Relaxed structures: Fe2PtNi5

In Fe2PtNi5, every Fe atom was replaced by Mn, Co or Pd. Each began in the structure of Fe2PtNi5, and the atoms and the lattice relaxed within its symmetry.

Pd2PtNi5 (Cmmm), held on the lattice of Fe2PtNi5, spin-polarized, relaxed in PBEsol (VASP):
{"group": "Cmmm", "cell": {"a": 7.141, "b": 7.143, "c": 3.544}, "sites": [["Ni", "2d", 0, 0, 0.5], ["Ni", "4f", 0.25, 0.25, 0.5], ["Ni", "4i", 0, 0.2504, 0], ["Pd", "4g", 0.2377, 0, 0], ["Pt", "2c", 0, 0.5, 0.5]]}
